Ga7P3Bi3Sb (R3m)

This crystal was derived from Ga7P3As3Sb (R3m; itself made from GaP by substitution) by replacing As by Bi.

Method
Structure relaxed by r2SCAN in our DFT code. Relaxed separately: PBEsol (our DFT code) and the machine-learned potential SevenNet-l3i5.

Computing times, on virtual CPUs of a shared Intel Xeon server
Method | k-points | One run
r2SCAN (our DFT code) | 9×9×9 | 3 min on 12 CPUs
r2SCAN (VASP) | 9×9×9 | not given
PBEsol (our DFT code) | 9×9×9 | 4.4 min on 8 CPUs
r2SCAN+SOC (our DFT code) | 9×9×9 | 12 min on 8 CPUs
SevenNet-l3i5 | n/a | 1.9 s on 1 CPU
One run is the wall time to compute the 14-atom cell from scratch, at fixed geometry with those k-points, plus any analysis of its bands, orbitals and charges, which differs between methods.

The formation energy's elemental references include orthorhombic P. The density of states is a broadened average over interpolated bands, and can be 20% or more from the value at the Fermi level itself.

Structure
The crystal is trigonal, R3m (No. 160, hexagonal axes), with a = 4.193 Å, c = 72.380 Å. Its sites are P 3a (0, 0, 0.1805), 3a (0, 0, 0.6083), 3a (0, 0, 0.3171); Ga 3a (0, 0, 0.9929), 3a (0, 0, 0.7124), 3a (0, 0, 0.4315), 3a (0, 0, 0.1478), 3a (0, 0, 0.8565), 3a (0, 0, 0.5758), 3a (0, 0, 0.2843); Bi 3a (0, 0, 0.0309), 3a (0, 0, 0.7499), 3a (0, 0, 0.8943); Sb 3a (0, 0, 0.4679).

Properties
Property | Method and value
Formation energy (eV/atom) | r2SCAN gives −0.146, PBEsol gives −0.059, SevenNet-l3i5 gives −0.104
Volume per atom (Å³) | r2SCAN gives 26.24, PBEsol gives 26.01, SevenNet-l3i5 gives 26.65
Bulk modulus (GPa) | SevenNet-l3i5 gives 49
Density of states within 0.4 eV of E_F (states/eV per atom) | r2SCAN gives 0.09, PBEsol gives 0.14

It has no band gap in r2SCAN.

Stability
At 0 K, SevenNet-l3i5 finds no imaginary vibration in a supercell of 56 atoms.